Relaxed structures: Al3NP2

One point defect at a time was put into Al3NP2: Al vacancy (next to 3 N and 1 P); Li interstitial. The perfect cell has 24 atoms. Its lattice was held, and the atoms relaxed.

A neutral Al vacancy (next to 3 N and 1 P) in Al3NP2 (P3m1), 24-atom cell, spin-polarized, relaxed in PBEsol (VASP):
{"group": "P3m1", "cell": {"a": 7.209, "c": 8.978}, "sites": [["Al", "1b", "1/3", "2/3", 0.9558], ["Al", "1c", "2/3", "1/3", 0.3406], ["Al", "3d", 0.1559, 0.3118, 0.3292], ["Al", "3d", 0.3389, 0.1694, 0.9555], ["Al", "3d", 0.5069, 0.0138, 0.6952], ["N", "1b", "1/3", "2/3", 0.7485], ["N", "3d", 0.4003, 0.2001, 0.756], ["P", "1a", 0, 0, 0.4692], ["P", "1c", "2/3", "1/3", 0.0834], ["P", "3d", 0.01, 0.505, 0.4326], ["P", "3d", 0.166, 0.332, 0.0667]]}

A neutral Li interstitial in Al3NP2 (P3m1), 24-atom cell, relaxed in PBEsol (VASP):
{"group": "P3m1", "cell": {"a": 7.209, "c": 8.978}, "sites": [["Al", "1a", 0, 0, 0.312], ["Al", "1b", "1/3", "2/3", 0.6967], ["Al", "1c", "2/3", "1/3", 0.9486], ["Al", "3d", 0.0039, 0.5019, 0.3218], ["Al", "3d", 0.1693, 0.3387, 0.9553], ["Al", "3d", 0.3101, 0.1551, 0.6951], ["Li", "1c", "2/3", "1/3", 0.5277], ["N", "1c", "2/3", "1/3", 0.7394], ["N", "3d", 0.1625, 0.325, 0.7443], ["P", "1a", 0, 0, 0.0555], ["P", "1b", "1/3", "2/3", 0.4332], ["P", "3d", 0.3257, 0.1629, 0.4277], ["P", "3d", 0.5018, 0.0035, 0.0619]]}
